Computed properties of Hf2PdIn (P4/mmm)

This crystal was built from Hf2CuIn (P4/mmm) by replacing Cu by Pd.

Method
Structure relaxed by r2SCAN in our DFT code. Relaxed separately: the hybrid HSE06 (our DFT code).

Computing times, on virtual CPUs of a shared AMD EPYC server
Method | k-points | One run
r2SCAN (our DFT code) | 13×13×5 | 42 s on 1 CPU
rSCAN (VASP) | 13×13×5 | not given
r2SCAN-L (VASP) | 13×13×5 | not given
HSE06 (our DFT code) | 11×11×4 | 48 s on 4 CPUs
HISS (our DFT code) | 11×11×4 | 38 s on 4 CPUs
PBEsol+DMFT (w2dynamics) | 16×16×6 | not given
One run is the wall time to compute the 4-atom cell from scratch, at fixed geometry with those k-points, plus any analysis of its bands, orbitals and charges, which differs between methods. DMFT's k-points and times are for primitive cells, which can have fewer atoms, and one run covers its bands and all the iterations of its loop.

The plasma energy is the unscreened one, from the bands' slopes on the Fermi surface, which was sampled on a fine grid of its own, and not on the k-mesh. It is not the plasmon's energy, which is shifted by transitions between bands. Among metals that have been measured, Drude fits to optical data mostly come within 10% of such values for simple and noble metals. They are up to about 40% lower for transition metals and their compounds, and lower still for strongly correlated ones. The mean over directions is a root mean square. Spin-orbit coupling can matter with Hf: in tests on metals with 5d elements, it lowered the plasma energy by 5% typically and 17% at most. The resistivity is only the part that phonons cause in a perfect, ordered crystal, by the Boltzmann equation with harmonic phonons and no thermal expansion. In tests, half of 74 compounds measured 1.1 to 2 times r2SCAN's value, or 1.2 to 2.1 times PBEsol's, in part from their defects. A quarter measured more, carbides often several times as much, and a few about a third less than was computed. Spin-orbit coupling is left out, and can matter with Hf: in tests with Ta, W, Re, Ir and Pt, leaving it out put the resistivity 4 to 36% low. The mean over directions is the inverse of the mean conductivity, and is near a polycrystal's value. HSE06 tends to make a metal's bands too wide and its moments too large, so a GGA is often nearer to measurement.

Structure
{"space_group": "P4/mmm (No. 123)", "abc_angstrom": [3.089, 3.089, 8.203], "angles": [90, 90, 90], "sites": [["Pd", "1c", 0.5, 0.5, 0], ["In", "1d", 0.5, 0.5, 0.5], ["Hf", "2g", 0, 0, 0.2279]]}

Properties
Formation energy (eV/atom): r2SCAN gives −0.409, HSE06 gives −0.429
Volume per atom (Å³): r2SCAN gives 19.57, HSE06 gives 19.78
Resistivity from phonons at 300 K (mean over directions), in μΩ cm: r2SCAN gives 33.7
Drude plasma energy (mean over directions), in eV: r2SCAN gives 4.56

It has no band gap in r2SCAN, and the states at the Fermi level are mainly Hf d. It has none in HSE06 or HISS either. Dynamical mean-field theory (PBEsol+DMFT in w2dynamics; U = 5.1 eV and J = 0.7 eV on Pd d) describes the paramagnet at 600 K. Such results depend on U and J. The paramagnet is a Fermi liquid. It has a mass enhancement of 1.0 and no large unscreened d moment.

Stability
At 0 K, r2SCAN finds no imaginary vibration in a supercell of 128 atoms.